Relaxed structures from a DFT study of Au on In's site in InP (F-43m)

They can include metastable forms and reference structures, such as a clean host or a free molecule. Learned potentials proposed many of the starting structures, and made any amorphous part.

A periodic cell (AuIn26P27, charge +2), relaxed in HSE06:
54
Lattice="-8.8286 0 8.8286 0 8.8286 8.8286 -8.8286 8.8286 0" pbc="T T T"
In -2.934 5.825 2.92
In -8.822 5.954 2.93
In -8.838 11.711 2.937
In -2.98 0.067 2.96
In -5.823 8.774 3.008
P -4.422 4.387 4.407
P -10.302 10.28 4.445
P -7.351 7.336 4.452
In -5.871 0.066 5.849
In -3.014 8.788 5.815
In -2.937 2.978 5.893
In -5.91 5.825 5.896
In -8.83 8.816 5.912
In -5.909 11.779 5.894
P -4.465 7.341 7.337
P -7.388 4.329 7.367
P -10.297 7.322 7.36
P -13.214 10.279 7.356
P -7.377 10.307 7.36
P -10.296 13.277 7.36
Au -8.839 0.116 8.821
In -8.84 5.846 8.819
In -14.732 5.955 8.84
In -2.939 5.958 8.796
In -11.746 8.816 8.829
In -5.93 8.817 8.812
In -14.725 11.709 8.816
In -2.958 11.713 8.813
In -8.836 11.799 8.823
P -10.247 16.325 10.244
P -10.291 4.328 10.273
P -13.205 7.337 10.307
P -7.38 7.323 10.278
P -16.179 10.078 10.313
P -10.299 10.307 10.281
P -4.461 10.281 10.284
P -13.245 13.237 10.282
P -7.375 13.28 10.284
In -5.91 5.878 11.747
In -8.846 8.817 11.728
In -11.765 11.78 11.747
In -5.913 11.806 11.747
P -10.322 7.341 13.195
P -13.251 10.331 13.235
P -7.374 10.281 13.198
P -16.202 13.237 13.244
P -10.304 13.242 13.224
P -13.254 16.149 13.232
In -8.857 5.957 14.715
In -8.849 11.715 14.697
In -11.771 14.707 14.717
P -10.317 10.097 16.165
P -13.262 13.24 16.185
P -16.245 16.325 16.237

A periodic cell (AuIn26P27, charge +1, net moment 1 μB), relaxed in HSE06:
54
Lattice="-8.8286 0 8.8286 0 8.8286 8.8286 -8.8286 8.8286 0" pbc="T T T"
In -2.921 0.047 2.925
In -5.886 2.952 2.939
In -8.811 5.92 2.939
In -2.937 5.865 2.937
In -5.863 8.828 2.97
P -4.412 4.396 4.416
P -7.343 7.347 4.435
P -10.284 10.293 4.427
In -5.908 0.047 5.903
In -2.941 2.954 5.89
In -11.769 5.896 5.891
In -5.888 5.865 5.896
In -8.818 8.823 5.9
P -4.424 7.354 7.347
P -7.368 4.376 7.364
P -10.292 7.346 7.365
P -13.234 10.29 7.373
P -7.356 10.304 7.36
P -10.295 13.245 7.36
Au -8.838 0.09 8.822
In -14.729 5.924 8.848
In -8.828 5.873 8.829
In -2.921 5.931 8.809
In -11.76 8.823 8.838
In -5.896 8.825 8.821
In -14.732 11.749 8.84
In -8.826 11.78 8.831
P -10.206 16.25 10.234
P -10.291 4.376 10.291
P -13.227 7.35 10.313
P -7.363 7.348 10.293
P -16.204 10.165 10.29
P -10.299 10.303 10.299
P -4.417 10.293 10.284
P -7.356 13.244 10.302
P -13.237 13.251 10.297
In -5.89 5.896 11.765
In -8.836 8.826 11.759
In -17.643 11.752 11.76
In -11.769 11.782 11.768
P -10.311 7.352 13.227
P -13.244 10.317 13.241
P -7.373 10.296 13.235
P -16.185 13.251 13.25
P -10.304 13.255 13.234
P -13.243 16.19 13.243
In -8.846 5.928 14.726
In -11.789 8.84 14.692
In -14.716 11.782 14.718
In -8.857 11.757 14.72
P -10.28 10.184 16.194
P -13.251 13.254 16.186
P -16.262 16.251 16.271
In -11.758 11.754 17.631

A periodic cell (AuIn26P27, net moment 2 μB), relaxed in HSE06:
54
Lattice="-8.8286 0 8.8286 0 8.8286 8.8286 -8.8286 8.8286 0" pbc="T T T"
In -2.931 0.03 2.933
In -5.891 2.955 2.937
In -8.828 5.927 2.931
In -2.93 5.862 2.933
In -8.808 11.735 2.928
In -5.862 8.824 2.968
P -4.413 4.406 4.416
P -7.346 7.348 4.433
P -10.292 10.298 4.427
In -5.898 0.03 5.895
In -2.936 2.958 5.892
In -11.77 5.882 5.889
In -5.895 5.862 5.899
In -8.823 8.824 5.895
P -4.426 7.353 7.349
P -7.366 4.371 7.363
P -10.293 7.343 7.364
P -13.231 10.298 7.365
P -7.357 10.304 7.362
P -10.294 13.259 7.362
Au -8.835 0.113 8.824
In -14.731 5.93 8.831
In -8.829 5.862 8.829
In -2.92 5.936 8.824
In -11.763 8.824 8.833
In -5.892 8.825 8.826
In -14.733 11.733 8.848
In -8.826 11.787 8.831
P -10.229 16.268 10.248
P -10.293 4.371 10.292
P -13.226 7.349 10.311
P -7.363 7.344 10.294
P -16.191 10.178 10.301
P -10.296 10.304 10.297
P -4.42 10.3 10.293
P -13.236 13.248 10.291
P -7.357 13.259 10.3
In -5.889 5.883 11.767
In -8.832 8.826 11.764
In -11.769 11.783 11.769
P -10.308 7.353 13.229
P -13.243 10.317 13.242
P -7.364 10.301 13.234
P -16.192 13.249 13.249
P -10.296 13.251 13.235
P -13.243 16.183 13.243
In -8.831 5.934 14.732
In -11.79 8.835 14.694
In -8.862 11.738 14.725
In -14.716 11.783 14.717
P -10.294 10.195 16.186
P -13.251 13.251 16.193
P -16.242 16.269 16.252
In -11.757 11.736 17.625

A periodic cell (AuIn26P27, charge -2), relaxed in HSE06:
54
Lattice="-8.8286 0 8.8286 0 8.8286 8.8286 -8.8286 8.8286 0" pbc="T T T"
In -5.889 2.961 2.926
P -4.409 4.431 4.406
P -7.352 7.366 4.387
P -10.3 10.312 4.392
In -2.93 2.961 5.882
In -5.888 5.914 5.883
In -8.824 8.842 5.859
P -7.345 4.405 7.346
P -10.293 7.362 7.349
P -13.247 10.313 7.342
P -7.348 10.308 7.349
P -10.293 13.273 7.349
P -4.39 7.364 7.352
Au -8.812 0.012 8.812
In -8.822 5.876 8.821
In -11.781 8.843 8.819
In -5.863 8.84 8.822
In -8.822 11.803 8.819
In -14.743 11.744 8.871
In -11.728 14.765 8.877
P -16.244 10.248 10.225
P -10.239 16.258 10.237
P -10.298 4.406 10.298
P -13.254 7.366 10.29
P -7.349 7.36 10.295
P -10.292 10.31 10.294
P -4.395 10.312 10.299
P -13.235 13.244 10.284
P -7.351 13.275 10.29
In -14.75 8.899 11.719
In -17.6 11.743 11.725
In -8.88 14.767 11.724
In -11.735 17.62 11.73
In -11.76 5.913 11.756
In -8.821 8.842 11.782
In -11.777 11.788 11.782
In -14.699 14.708 11.77
P -13.233 10.284 13.238
P -7.342 10.312 13.249
P -16.187 13.244 13.232
P -10.277 13.245 13.239
P -13.232 16.189 13.234
P -10.29 7.364 13.254
In -8.873 11.741 14.748
In -14.691 11.788 14.692
In -11.769 14.706 14.699
In -17.594 14.762 14.741
In -14.733 17.622 14.733
In -11.72 8.896 14.752
P -10.223 10.243 16.249
P -13.23 13.243 16.19
P -16.226 16.254 16.224
In -11.726 11.741 17.599
In -14.742 14.765 17.59

A periodic cell (AuIn26P27, charge +2), relaxed in DD-RSH-CAM:
54
Lattice="-8.8286 0 8.8286 0 8.8286 8.8286 -8.8286 8.8286 0" pbc="T T T"
In -2.932 5.822 2.919
In -8.825 5.956 2.929
In -8.835 11.708 2.935
In -2.981 0.066 2.961
In -5.822 8.774 3.009
P -4.423 4.388 4.407
P -10.303 10.281 4.446
P -7.351 7.335 4.453
In -5.87 0.064 5.848
In -3.014 8.79 5.815
In -2.936 2.979 5.894
In -5.912 5.822 5.897
In -8.83 8.816 5.911
In -5.911 11.78 5.895
P -4.466 7.34 7.335
P -7.389 4.326 7.367
P -10.297 7.322 7.361
P -13.213 10.28 7.356
P -7.378 10.307 7.36
P -10.296 13.279 7.36
Au -8.837 0.116 8.822
In -8.84 5.845 8.819
In -14.733 5.958 8.838
In -2.939 5.96 8.798
In -11.747 8.815 8.828
In -5.93 8.817 8.812
In -14.727 11.706 8.819
In -2.956 11.71 8.81
In -8.835 11.801 8.823
P -10.252 16.326 10.247
P -10.29 4.325 10.271
P -13.204 7.335 10.308
P -7.381 7.323 10.277
P -16.174 10.082 10.317
P -10.298 10.307 10.28
P -4.462 10.283 10.284
P -13.245 13.237 10.28
P -7.375 13.283 10.284
In -5.911 5.877 11.747
In -8.846 8.817 11.729
In -11.764 11.781 11.746
In -5.914 11.807 11.746
P -10.323 7.34 13.194
P -13.251 10.335 13.235
P -7.374 10.283 13.197
P -16.204 13.237 13.244
P -10.303 13.242 13.223
P -13.254 16.146 13.232
In -8.855 5.959 14.715
In -8.853 11.712 14.699
In -11.771 14.705 14.718
P -10.319 10.098 16.163
P -13.262 13.24 16.187
P -16.242 16.325 16.233

A periodic cell (AuIn26P27, charge +1, net moment 1 μB), relaxed in DD-RSH-CAM:
54
Lattice="-8.8286 0 8.8286 0 8.8286 8.8286 -8.8286 8.8286 0" pbc="T T T"
In -2.923 0.047 2.927
In -5.886 2.952 2.939
In -8.813 5.921 2.938
In -2.936 5.864 2.936
In -5.864 8.83 2.97
P -4.413 4.397 4.416
P -7.342 7.347 4.435
P -10.284 10.294 4.428
In -5.907 0.047 5.901
In -2.941 2.954 5.89
In -11.769 5.896 5.891
In -5.889 5.864 5.896
In -8.818 8.823 5.899
P -4.424 7.354 7.346
P -7.369 4.374 7.363
P -10.292 7.347 7.365
P -13.234 10.291 7.373
P -7.356 10.303 7.36
P -10.295 13.246 7.359
Au -8.836 0.083 8.823
In -14.729 5.925 8.846
In -8.828 5.872 8.829
In -2.921 5.932 8.81
In -11.761 8.823 8.839
In -5.895 8.825 8.821
In -14.732 11.748 8.842
In -8.826 11.781 8.831
P -10.213 16.249 10.24
P -10.292 4.373 10.29
P -13.228 7.349 10.314
P -7.364 7.348 10.293
P -16.202 10.168 10.291
P -10.299 10.303 10.299
P -4.417 10.294 10.283
P -7.356 13.245 10.303
P -13.237 13.251 10.296
In -5.89 5.896 11.765
In -8.837 8.825 11.76
In -17.64 11.751 11.759
In -11.768 11.783 11.767
P -10.313 7.352 13.228
P -13.244 10.318 13.241
P -7.374 10.297 13.235
P -16.185 13.251 13.25
P -10.304 13.255 13.234
P -13.243 16.19 13.243
In -8.845 5.929 14.726
In -11.789 8.843 14.693
In -14.716 11.782 14.719
In -8.862 11.755 14.722
P -10.28 10.184 16.196
P -13.251 13.254 16.187
P -16.256 16.251 16.264
In -11.757 11.752 17.627

A periodic cell (AuIn26P27, net moment 2 μB), relaxed in DD-RSH-CAM:
54
Lattice="-8.8286 0 8.8286 0 8.8286 8.8286 -8.8286 8.8286 0" pbc="T T T"
In -2.933 0.03 2.934
In -5.891 2.956 2.936
In -8.828 5.927 2.931
In -2.93 5.861 2.932
In -8.807 11.735 2.928
In -5.862 8.825 2.969
P -4.413 4.406 4.415
P -7.345 7.348 4.433
P -10.292 10.299 4.428
In -5.897 0.031 5.894
In -2.936 2.959 5.892
In -11.77 5.882 5.889
In -5.895 5.861 5.9
In -8.823 8.824 5.895
P -4.426 7.353 7.347
P -7.367 4.369 7.363
P -10.293 7.343 7.364
P -13.231 10.299 7.365
P -7.358 10.304 7.362
P -10.294 13.26 7.362
Au -8.834 0.109 8.825
In -14.731 5.93 8.831
In -8.829 5.861 8.828
In -2.921 5.936 8.824
In -11.764 8.823 8.833
In -5.891 8.825 8.826
In -14.733 11.733 8.848
In -8.826 11.787 8.831
P -10.293 4.369 10.291
P -13.226 7.349 10.312
P -7.363 7.345 10.294
P -16.189 10.181 10.302
P -10.296 10.304 10.297
P -4.42 10.301 10.292
P -13.236 13.248 10.291
P -7.358 13.26 10.3
P -10.234 16.266 10.252
In -5.889 5.883 11.766
In -8.832 8.826 11.764
In -11.768 11.783 11.769
P -10.31 7.353 13.229
P -13.244 10.319 13.242
P -7.364 10.303 13.234
P -16.192 13.25 13.25
P -10.295 13.251 13.235
P -13.243 16.182 13.243
In -8.831 5.934 14.732
In -11.79 8.838 14.694
In -8.864 11.737 14.726
In -14.716 11.783 14.717
P -10.293 10.196 16.186
P -13.251 13.251 16.193
P -16.238 16.267 16.248
In -11.756 11.735 17.623

A periodic cell (AuIn26P27, charge -2), relaxed in DD-RSH-CAM:
54
Lattice="-8.8286 0 8.8286 0 8.8286 8.8286 -8.8286 8.8286 0" pbc="T T T"
In -5.889 2.962 2.926
P -4.41 4.431 4.406
P -7.352 7.366 4.386
P -10.301 10.313 4.392
In -2.93 2.962 5.882
In -5.888 5.914 5.883
In -8.824 8.842 5.859
P -7.344 4.405 7.345
P -10.292 7.362 7.349
P -13.247 10.314 7.342
P -7.349 10.309 7.349
P -10.294 13.275 7.349
P -4.389 7.363 7.352
Au -8.811 0.012 8.812
In -8.822 5.875 8.821
In -11.781 8.842 8.819
In -5.863 8.84 8.822
In -8.822 11.804 8.819
In -14.743 11.745 8.871
In -11.73 14.763 8.878
P -16.243 10.251 10.226
P -10.243 16.256 10.24
P -10.298 4.406 10.299
P -13.255 7.366 10.29
P -7.35 7.361 10.295
P -10.292 10.31 10.294
P -4.395 10.313 10.3
P -13.235 13.243 10.284
P -7.35 13.277 10.29
In -14.75 8.899 11.72
In -17.6 11.744 11.726
In -8.881 14.766 11.725
In -11.736 17.62 11.732
In -11.76 5.914 11.757
In -8.821 8.841 11.783
In -11.777 11.788 11.783
In -14.7 14.707 11.769
P -13.233 10.283 13.238
P -7.342 10.313 13.25
P -16.187 13.243 13.232
P -10.277 13.244 13.239
P -13.232 16.188 13.234
P -10.291 7.363 13.255
In -8.873 11.741 14.747
In -14.69 11.787 14.691
In -11.768 14.705 14.7
In -17.592 14.761 14.74
In -14.731 17.621 14.731
In -11.72 8.896 14.752
P -10.224 10.245 16.248
P -13.23 13.243 16.19
P -16.222 16.252 16.22
In -11.726 11.742 17.599
In -14.741 14.764 17.589

A periodic cell (AuIn26P27, charge -1, net moment 1 μB), relaxed in HSE06:
54
Lattice="-8.8286 0 8.8286 0 8.8286 8.8286 -8.8286 8.8286 0" pbc="T T T"
In -2.892 0.003 2.889
P -4.423 4.41 4.419
P -7.356 7.352 4.402
P -10.292 10.302 4.403
In -2.966 2.922 5.881
In -5.9 5.89 5.893
In -8.828 8.825 5.875
In -8.818 14.719 5.908
P -10.316 13.218 7.343
P -7.36 4.395 7.362
P -10.295 7.35 7.361
P -4.41 7.352 7.356
P -13.265 10.287 7.379
P -7.358 10.298 7.354
Au -8.798 0.031 8.817
In -8.834 5.867 8.836
In -11.779 8.82 8.837
In -5.888 8.822 8.827
In -8.833 11.777 8.829
In -11.745 14.73 8.83
In -5.905 14.719 8.816
In -14.749 11.753 8.878
P -10.212 16.205 10.214
P -10.308 4.398 10.31
P -7.361 7.347 10.306
P -13.26 7.352 10.306
P -16.239 10.243 10.266
P -10.299 10.293 10.307
P -4.408 10.296 10.289
P -13.234 13.248 10.298
P -7.347 13.222 10.313
In -14.744 8.875 11.746
In -17.614 11.759 11.746
In -8.841 14.729 11.743
In -11.775 5.893 11.773
In -8.838 8.818 11.788
In -5.889 11.749 11.787
In -11.777 11.776 11.786
In -14.707 14.712 11.776
P -13.238 10.283 13.247
P -16.184 13.246 13.246
P -10.291 13.245 13.241
P -13.237 16.202 13.241
P -10.307 7.347 13.264
P -7.374 10.287 13.27
In -14.702 11.774 14.704
In -11.77 14.709 14.708
In -11.742 8.873 14.752
In -8.881 11.747 14.755
In -14.768 17.637 14.77
P -10.252 10.238 16.244
P -13.24 13.243 16.188
P -16.271 16.177 16.273
In -11.742 11.75 17.613

A periodic cell (AuIn26P27, charge -1, net moment 1 μB), relaxed in DD-RSH-CAM:
54
Lattice="-8.8286 0 8.8286 0 8.8286 8.8286 -8.8286 8.8286 0" pbc="T T T"
In -2.894 0.004 2.89
P -4.423 4.41 4.418
P -7.356 7.354 4.401
P -10.292 10.303 4.403
In -2.965 2.923 5.882
In -5.902 5.89 5.892
In -8.828 8.825 5.874
In -8.818 14.718 5.906
P -10.316 13.22 7.343
P -7.359 4.394 7.362
P -10.294 7.35 7.361
P -4.411 7.352 7.355
P -13.265 10.288 7.379
P -7.358 10.299 7.354
Au -8.799 0.023 8.818
In -8.833 5.866 8.836
In -11.779 8.82 8.837
In -5.888 8.822 8.827
In -8.833 11.777 8.829
In -11.749 14.729 8.83
In -5.902 14.718 8.816
In -14.749 11.753 8.88
P -10.219 16.2 10.219
P -10.309 4.397 10.311
P -7.36 7.347 10.306
P -13.259 7.353 10.307
P -16.239 10.245 10.265
P -10.299 10.294 10.307
P -4.41 10.298 10.29
P -13.234 13.248 10.299
P -7.347 13.224 10.312
In -14.744 8.878 11.745
In -17.613 11.759 11.745
In -8.842 14.729 11.745
In -11.775 5.893 11.772
In -8.837 8.818 11.788
In -11.777 11.776 11.786
In -5.891 11.752 11.787
In -14.706 14.713 11.776
P -13.237 10.283 13.247
P -16.183 13.246 13.245
P -10.291 13.245 13.242
P -13.236 16.204 13.241
P -10.308 7.348 13.264
P -7.373 10.287 13.27
In -14.702 11.773 14.704
In -11.77 14.71 14.708
In -11.742 8.875 14.753
In -8.883 11.746 14.756
In -14.766 17.637 14.77
P -10.252 10.238 16.246
P -13.238 13.243 16.187
P -16.265 16.173 16.267
In -11.742 11.749 17.612

A periodic cell (AuIn26P27, charge -1, atomic moments summing to 0.6 μB), relaxed in r2SCAN+rVV10:
54
Lattice="-8.8286 0 8.8286 0 8.8286 8.8286 -8.8286 8.8286 0" pbc="T T T"
P -4.423 4.409 4.419
P -7.357 7.351 4.4
P -10.293 10.298 4.403
In -2.961 2.926 5.881
In -5.899 5.893 5.892
In -8.827 8.825 5.875
In -8.815 14.724 5.911
P -10.314 13.221 7.346
P -7.358 4.394 7.362
P -10.297 7.349 7.361
P -4.408 7.351 7.359
P -13.263 10.288 7.375
P -7.357 10.298 7.354
Au -8.802 0.029 8.821
In -8.833 5.87 8.834
In -11.78 8.822 8.837
In -5.888 8.823 8.827
In -8.832 11.778 8.83
In -11.744 14.733 8.839
In -14.748 11.753 8.877
P -10.211 16.21 10.212
P -10.306 4.397 10.309
P -7.36 7.345 10.307
P -13.26 7.351 10.305
P -16.246 10.237 10.253
P -10.3 10.294 10.308
P -4.407 10.293 10.29
P -13.236 13.246 10.3
P -7.348 13.226 10.313
In -2.892 8.824 11.717
In -14.748 8.877 11.741
In -17.616 11.756 11.743
In -8.85 14.733 11.741
In -11.775 5.893 11.772
In -8.836 8.82 11.787
In -11.78 11.775 11.788
In -5.889 11.753 11.784
In -14.707 14.711 11.778
P -13.239 10.277 13.248
P -16.187 13.243 13.246
P -10.292 13.242 13.244
P -13.238 16.202 13.242
P -10.306 7.346 13.263
P -7.371 10.287 13.268
In -14.701 11.774 14.703
In -11.773 14.708 14.709
In -11.74 8.873 14.754
In -8.88 11.746 14.756
In -14.767 17.637 14.769
P -13.24 13.241 16.191
P -10.242 10.228 16.251
P -16.273 16.19 16.273
In -11.739 11.747 17.614
In -14.738 14.725 17.64
